Relaxed structures: TaGa3

Films of TaGa3 with (100) faces were cut to different thicknesses. Each has the bulk's composition, and bare surfaces. The in-plane lattice was held at the bulk's, and all atoms relaxed.

TaGa3 (I4/mmm), relaxed in PBEsol (GPAW):
{"group": "I4/mmm", "cell": {"a": 3.792, "c": 8.658}, "sites": [["Ga", "2b", 0, 0, 0.5], ["Ga", "4d", 0, 0.5, 0.25], ["Ta", "2a", 0, 0, 0]]}

The (100) surface of TaGa3 (I4/mmm), 3.8 Å film, relaxed in PBEsol (GPAW):
8
Lattice="8.6576 0 0 0 3.792 0 0 0 14.896" pbc="T T F"
Ga 0 1.896 6.192
Ga 2.362 0 6.559
Ga 6.296 0 6.559
Ta 4.329 1.896 6.963
Ta 0 0 7.933
Ga 1.967 1.896 8.337
Ga 6.69 1.896 8.337
Ga 4.329 0 8.704

The (100) surface of TaGa3 (I4/mmm), 5.7 Å film, relaxed in PBEsol (GPAW):
12
Lattice="8.6576 0 0 0 3.792 0 0 0 16.792" pbc="T T F"
Ga 2.275 0 6.436
Ga 6.382 0 6.436
Ga 0 1.896 6.447
Ta 4.329 1.896 6.639
Ta 0 0 8.396
Ga 4.329 0 8.396
Ga 2.108 1.896 8.396
Ga 6.55 1.896 8.396
Ta 4.329 1.896 10.153
Ga 0 1.896 10.345
Ga 2.275 0 10.356
Ga 6.382 0 10.356

The (100) surface of TaGa3 (I4/mmm), 7.6 Å film, relaxed in PBEsol (GPAW):
16
Lattice="8.6576 0 0 0 3.792 0 0 0 18.688" pbc="T T F"
Ga 0 1.896 6.307
Ga 2.276 0 6.452
Ga 6.382 0 6.452
Ta 4.329 1.896 6.714
Ta 0 0 8.331
Ga 2.112 1.896 8.333
Ga 6.546 1.896 8.333
Ga 4.329 0 8.512
Ga 0 1.896 10.176
Ga 2.217 0 10.355
Ga 6.441 0 10.355
Ta 4.329 1.896 10.357
Ta 0 0 11.974
Ga 2.053 1.896 12.236
Ga 6.604 1.896 12.236
Ga 4.329 0 12.381

The (100) surface of TaGa3 (I4/mmm), 9.5 Å film, relaxed in PBEsol (GPAW):
20
Lattice="8.6576 0 0 0 3.792 0 0 0 20.584" pbc="T T F"
Ga 2.272 0 6.426
Ga 6.385 0 6.426
Ga 0 1.896 6.362
Ta 4.329 1.896 6.692
Ga 2.109 1.896 8.323
Ga 6.548 1.896 8.323
Ta 0 0 8.394
Ga 4.329 0 8.454
Ga 2.168 0 10.292
Ga 6.49 0 10.292
Ga 0 1.896 10.292
Ta 4.329 1.896 10.292
Ga 4.329 0 12.13
Ta 0 0 12.19
Ga 2.109 1.896 12.261
Ga 6.548 1.896 12.261
Ta 4.329 1.896 13.892
Ga 2.272 0 14.158
Ga 6.385 0 14.158
Ga 0 1.896 14.222
